Relaxed structures: Nb3Cr5C4

In Nb3Cr5C4, the spins of the Cr atoms were started parallel, alternating in sign from one plane of Cr to the next, or absent. The atoms, the lattice and the sizes of the moments relaxed in each state.

Nb3Cr5C4 (P4mm), spins alternating (110) planes, relaxed in PBEsol (GPAW):
{"group": "P4mm", "cell": {"a": 3.063, "c": 14.041}, "sites": [["C", "1a", 0, 0, 0.016], ["C", "1a", 0, 0, 0.5083], ["C", "1b", 0.5, 0.5, 0.1639], ["C", "1b", 0.5, 0.5, 0.6634], ["Cr", "1a", 0, 0, 0.1589], ["Cr", "1a", 0, 0, 0.3694], ["Cr", "1a", 0, 0, 0.8767], ["Cr", "1b", 0.5, 0.5, 0.294], ["Cr", "1b", 0.5, 0.5, 0.8028], ["Nb", "1a", 0, 0, 0.6644], ["Nb", "1b", 0.5, 0.5, 0.0146], ["Nb", "1b", 0.5, 0.5, 0.5077]]}

Nb3Cr5C4 (P4mm), no spin, relaxed in PBEsol (GPAW):
{"group": "P4mm", "cell": {"a": 3.054, "c": 14.058}, "sites": [["C", "1a", 0, 0, 0.0161], ["C", "1a", 0, 0, 0.5084], ["C", "1b", 0.5, 0.5, 0.1636], ["C", "1b", 0.5, 0.5, 0.6634], ["Cr", "1a", 0, 0, 0.1586], ["Cr", "1a", 0, 0, 0.3696], ["Cr", "1a", 0, 0, 0.8767], ["Cr", "1b", 0.5, 0.5, 0.2943], ["Cr", "1b", 0.5, 0.5, 0.8029], ["Nb", "1a", 0, 0, 0.6646], ["Nb", "1b", 0.5, 0.5, 0.0145], ["Nb", "1b", 0.5, 0.5, 0.5074]]}
